Tetragonal CaSnNb2O8 from first principles

CaSnNb2O8 was built from CaZrV2O8 (I-4m2) by replacing V by Nb, then replacing Zr by Sn.

VASP relaxed the cell in HSE06, with PBE PAW potentials (O, Ca_sv, Nb_sv, Sn_d), a 520 eV cutoff, Gaussian smearing of 0.02 eV, 25% exact exchange screened at 0.2 1/Å, and energies, forces and stresses corrected to twice the k-points along each axis by r2SCAN's change. A copy was also relaxed with r2SCAN (VASP) and the machine-learned potential MACE-MPA-0.

Computing times, on virtual CPUs of a shared Intel Xeon server
Method | k-points | One run
HSE06 (VASP) | 2×2×2 | 7.7 min on 6 CPUs
r2SCAN (VASP) | 5×5×5 | 7.1 min on 1 CPU
MACE-MPA-0 | n/a | under 1 s on 1 CPU
One run is the wall time to compute the 12-atom cell from scratch, at fixed geometry with those k-points, plus any analysis of its bands, orbitals and charges, which differs between methods. Semilocal runs correct the energies, forces and stresses of HSE06 (VASP) for a coarse k-mesh, and a single run's time leaves them out.

A machine-learned potential finds that this structure, once disturbed, distorts and gains at least 73 meV per atom. Optical values are for the mean permittivity over polarisations, from direct transitions, broadened by 0.1 eV or more, and lack excitons, local fields and phonons. They have a k-mesh of their own (8×8×8), which can leave them a few per cent off. For HSE06 they come from its own bands, often on a coarser mesh. In tests on transparent crystals, the index at 589 nm was typically 11% too high in PBEsol and 6% too high in r2SCAN, and 3 or 4% off with the hybrid HSE06. In tests on known crystals, the index and extinction at 193 nm were typically 0.1 off, and at times 0.6. A method whose gap is too narrow can find absorption in a crystal that is really transparent at that wavelength. The HSE06 k-mesh is coarse, which can put its gap about 0.1 eV off.

Property | HSE06 | r2SCAN | MACE-MPA-0
Band gap (eV) | 3.74 | 2.68 | n/a
Formation energy (eV/atom) | −2.418 | −2.570 | −2.425
Volume per atom (Å³) | 13.57 | 13.66 | 14.25
Reflectance at 589 nm (%) | 11.0 | 13.9 | n/a
Refractive index at 589 nm | 1.99 | 2.19 | n/a
Extinction coefficient at 193 nm | 0.38 | 1.14 | n/a

In HSE06 the gap is nearly direct.

At 0 K, MACE-MPA-0 finds it unstable, with imaginary vibration at the zone centre (down to 153i cm⁻¹).

The crystal is tetragonal (I-4m2). Its primitive cell in POSCAR format:
CaSnNb2O8
1.0
0 3.2684 -4.9911
0 3.2684 4.9911
4.9911 -3.2684 0
O Ca Nb Sn
8 1 2 1
Direct
0.877 0.6679 0.2092
0.3321 0.5413 0.2092
0.4587 0.6679 0.7908
0.3321 0.123 0.7908
0.3695 0.0562 0.3133
0.9438 0.257 0.3133
0.743 0.0562 0.6867
0.9438 0.6305 0.6867
0 0 0
0.5 0.5 0
0.75 0.25 0.5
0.25 0.75 0.5